Crystal record: Ga4AlPAs4 (Imm2)

The starting structure is that of GaAs (F-43m), with 1/5 of the Ga replaced by Al and 1/5 of the As replaced by P in one ordered arrangement.

How was it computed?
r2SCAN: meta-GGA DFT (VASP), gave the structure
HSE06@PBE: hybrid DFT (GPAW), at the r2SCAN geometry
PBEsol: plane-wave DFT (VASP), relaxed for itself

Computing times, on virtual CPUs of a shared Intel Xeon server
Method | k-points | One run
r2SCAN (VASP) | 6×6×6 | not given
PBEsol (VASP) | 6×6×6 | not given
r2SCAN+D4 (VASP) | 6×6×6 | not given
HSE06@PBE (GPAW) | 3×3×3 | 3.5 min on 2 CPUs
One run is the wall time to compute the 10-atom cell from scratch, at fixed geometry with those k-points, plus any analysis of its bands, orbitals and charges, which differs between methods.

The formation energy's elemental references include orthorhombic P.

Where are the atoms?
{"space_group": "Imm2 (No. 44)", "abc_angstrom": [3.981, 19.894, 5.62], "angles": [90, 90, 90], "sites": [["Al", "2a", 0, 0, 0.9859], ["P", "2b", 0, 0.5, 0.2502], ["Ga", "4d", 0, 0.2003, 0.0037], ["Ga", "4d", 0, 0.4031, 0.0031], ["As", "4d", 0, 0.0984, 0.2491], ["As", "4d", 0, 0.3015, 0.251]]}

What is known of its stability?
At 0 K, PBEsol finds no imaginary vibration at the zone centre.

What does the calculation predict?
Band gap (eV): r2SCAN gives 1.43, HSE06@PBE gives 1.76, PBEsol gives 0.90
Formation energy (eV/atom): r2SCAN gives −0.505, PBEsol gives −0.356
Volume per atom (Å³): r2SCAN gives 22.26, PBEsol gives 22.19
Bulk modulus (GPa): PBEsol gives 73

In r2SCAN the gap is direct; the valence edge is mainly As p; the conduction edge is mainly Ga s and As s.